Relaxed structures: PdGeS3

In PdGeS3, a fraction x of the Ge atoms was replaced by Si. Every composition used one cell of 10 atoms with 2 of these sites, and the atoms and the lattice relaxed.

PdGeS3 (C2/m), relaxed in optB88-vdW (CP2K):
{"group": "C2/m", "cell": {"a": 14.254, "b": 3.511, "c": 9.097, "beta": 106.79}, "sites": [["Ge", "4i", 0.0859, 0.5, 0.8118], ["Pd", "4i", 0.1144, 0, 0.4719], ["S", "4i", 0.0797, 0.5, 0.2896], ["S", "4i", 0.1301, 0, 0.9744], ["S", "4i", 0.1796, 0.5, 0.6475]]}

Pd2SiGeS6 (Cm), relaxed in rVV10 (our DFT code):
{"group": "Cm", "cell": {"a": 14.276, "b": 3.49, "c": 9.067, "beta": 106.76}, "sites": [["Ge", "2a", 0.4129, 0, 0.1873], ["Pd", "2a", 0.1134, 0, 0.4732], ["Pd", "2a", 0.3883, 0.5, 0.532], ["S", "2a", 0.0789, 0.5, 0.2888], ["S", "2a", 0.1272, 0, 0.9607], ["S", "2a", 0.1756, 0.5, 0.6533], ["S", "2a", 0.3209, 0, 0.3557], ["S", "2a", 0.3683, 0.5, 0.023], ["S", "2a", 0.4285, 0, 0.7166], ["Si", "2a", 0.086, 0.5, 0.8092]]}

Pd2SiGeS6 (Cm), relaxed in optB88-vdW (CP2K):
{"group": "Cm", "cell": {"a": 14.144, "b": 3.471, "c": 9.094, "beta": 106.8}, "sites": [["Ge", "2a", 0.414, 0, 0.1889], ["Pd", "2a", 0.113, 0, 0.4754], ["Pd", "2a", 0.389, 0.5, 0.5302], ["S", "2a", 0.0808, 0.5, 0.2911], ["S", "2a", 0.1261, 0, 0.9581], ["S", "2a", 0.1761, 0.5, 0.6548], ["S", "2a", 0.3205, 0, 0.3544], ["S", "2a", 0.369, 0.5, 0.0253], ["S", "2a", 0.4267, 0, 0.7147], ["Si", "2a", 0.0847, 0.5, 0.8071]]}

PdSiS3 (C2/m), relaxed in optB88-vdW (CP2K):
{"group": "C2/m", "cell": {"a": 14.032, "b": 3.432, "c": 9.084, "beta": 107.02}, "sites": [["Pd", "4i", 0.1098, 0, 0.474], ["S", "4i", 0.0748, 0.5, 0.2869], ["S", "4i", 0.1269, 0, 0.9596], ["S", "4i", 0.1763, 0.5, 0.6543], ["Si", "4i", 0.0847, 0.5, 0.807]]}
